Computed properties of InB3As2SbP (Pm)

This crystal was modelled from InGa3As2Sb2 (Amm2; itself made from GaSb by substitution) by replacing 50% of the Sb by P in an ordered pattern, then replacing Ga by B.

Our DFT code relaxed the cell in r2SCAN, with our DFT code's soft PAW datasets, plane waves to 500 eV, Gaussian smearing of 0.1 eV. A copy was also relaxed with PBEsol (our DFT code), the machine-learned potential PET-MAD-S 1.6 and the hybrid HISS (our DFT code).

Computing times, on virtual CPUs of a shared AMD EPYC server
Method | k-points | One run
r2SCAN (our DFT code) | 10×6×6 | 2.7 min on 1 CPU
PBEsol (our DFT code) | 10×6×6 | 1.7 min on 1 CPU
r2SCAN+rVV10 (VASP) | 10×6×6 | not given
TASK (VASP) | 10×6×6 | not given
HISS (our DFT code) | 10×6×6 | 1.8 min on 6 CPUs
HSE06 (our DFT code) | 10×6×6 | 1.7 min on 6 CPUs
PET-MAD-S 1.6 | n/a | under 1 s on 1 CPU
One run is the wall time to compute the 8-atom cell from scratch, at fixed geometry with those k-points, plus any analysis of its bands, orbitals and charges, which differs between methods.

The formation energy's elemental references include orthorhombic P. HISS tends to make a metal's bands too wide and its moments too large, so a GGA is often nearer to measurement. HISS is a doubly range-separated hybrid on PBE, with exact exchange only at middle range. The density of states is a broadened average over interpolated bands, and can be 20% or more from the value at the Fermi level itself.

The crystal is monoclinic (Pm). Its primitive cell in extended XYZ format, in Å:
8
Lattice="3.4845 0 0 0 3.6121 5.2222 0 -4.348 5.7501" pbc="T T T"
B 0 1.169 3.14
B 1.742 -0.077 5.414
B 0 1.531 7.824
As 0 -0.187 6.635
As 0 -0.218 1.716
In 1.742 -0.626 10.812
P 1.742 1.418 4.051
Sb 1.742 -1.973 4.034

Property | r2SCAN | PBEsol | PET-MAD-S 1.6 | HISS
Formation energy (eV/atom) | 0.230 | 0.297 | 0.218 | n/a
Volume per atom (Å³) | 18.94 | 18.57 | 18.97 | 18.56
Bulk modulus (GPa) | n/a | 71 | 74 | n/a
Density of states at E_F (states/eV per atom) | 0.21 | 0.24 | n/a | 0.14
Highest phonon at Γ (cm⁻¹) | 739 | 734 | 759 | n/a

It has no band gap in r2SCAN, and the states at the Fermi level are mainly B p and As p. It has none in HISS or HSE06 either.

At 0 K, r2SCAN finds no imaginary vibration at the zone centre. In r2SCAN it is unstable against its elements.